Relaxed structures: Y2Sc5N7

In Y2Sc5N7, a fraction x of the Y atoms was replaced by In. Every composition used one cell of 14 atoms with 2 of these sites, and the atoms and the lattice relaxed.

Y2Sc5N7 (C2/m), relaxed in PBEsol (GPAW):
{"group": "C2/m", "cell": {"a": 10.745, "b": 3.239, "c": 9.726, "beta": 95.73}, "sites": [["N", "2b", 0, 0.5, 0], ["N", "4i", 0.0643, 0, 0.2786], ["N", "4i", 0.1351, 0.5, 0.5737], ["N", "4i", 0.2136, 0, 0.8648], ["Sc", "2c", 0, 0, 0.5], ["Sc", "4i", 0.0703, 0.5, 0.7905], ["Sc", "4i", 0.142, 0, 0.0666], ["Y", "4i", 0.2137, 0.5, 0.3522]]}

In2Sc5N7 (C2/m), relaxed in PBEsol (GPAW):
{"group": "C2/m", "cell": {"a": 10.528, "b": 3.207, "c": 9.604, "beta": 95.68}, "sites": [["In", "4i", 0.2131, 0.5, 0.3534], ["N", "2b", 0, 0.5, 0], ["N", "4i", 0.0633, 0, 0.2807], ["N", "4i", 0.1373, 0.5, 0.5723], ["N", "4i", 0.2135, 0, 0.8643], ["Sc", "2c", 0, 0, 0.5], ["Sc", "4i", 0.0716, 0.5, 0.7877], ["Sc", "4i", 0.1426, 0, 0.0699]]}
